Computed properties of Au3In2Bi2 (C2/m)

The starting structure is a calculated one from the Alexandria database (agm005551628).

r2SCAN: meta-GGA DFT (our DFT code), gave the structure
PBEsol: plane-wave DFT (our DFT code), relaxed for itself

Computing times, on virtual CPUs of a shared AMD EPYC server
Method | k-points | One run
r2SCAN (our DFT code) | 9×9×7 | 1.9 min on 2 CPUs
r2SCAN (VASP) | 9×9×7 | not given
PBEsol (our DFT code) | 9×9×7 | 2.5 min on 1 CPU
r2SCAN+D3(BJ)+SOC (our DFT code) | 9×9×7 | 1.7 min on 4 CPUs
HSE06 (our DFT code) | 9×9×7 | 54 s on 16 CPUs
HSE12s (our DFT code) | 9×9×7 | 55 s on 16 CPUs
One run is the wall time to compute the 7-atom cell from scratch, at fixed geometry with those k-points, plus any analysis of its bands, orbitals and charges, which differs between methods.

The density of states is a broadened average over interpolated bands, and can be 20% or more from the value at the Fermi level itself.

Property | Method and value
Formation energy (eV/atom) | r2SCAN gives −0.062, PBEsol gives −0.063
Volume per atom (Å³) | r2SCAN gives 25.29, PBEsol gives 24.27
Density of states at E_F (states/eV per atom) | r2SCAN gives 0.38, PBEsol gives 0.40
Highest phonon at Γ (cm⁻¹) | PBEsol gives 133

It has no band gap in r2SCAN. It has none in HSE06 or HSE12s either. The machine-learned potential MACE-MPA-0 has no result, as it relaxes the parent to another structure.

At 0 K, PBEsol finds almost no stiffness against one strain.

The crystal is monoclinic (C2/m). Its primitive cell in fractional coordinates:
a, b, c = 7.594, 7.594, 5.8 Å; α, β, γ = 92.41°, 92.41°, 31.99°
In 0.3997 0.3997 0.2037
In 0.6003 0.6003 0.7963
Au 0 0 0
Au 0.2574 0.2574 0.8399
Au 0.7426 0.7426 0.1601
Bi 0.1392 0.1392 0.3641
Bi 0.8608 0.8608 0.6359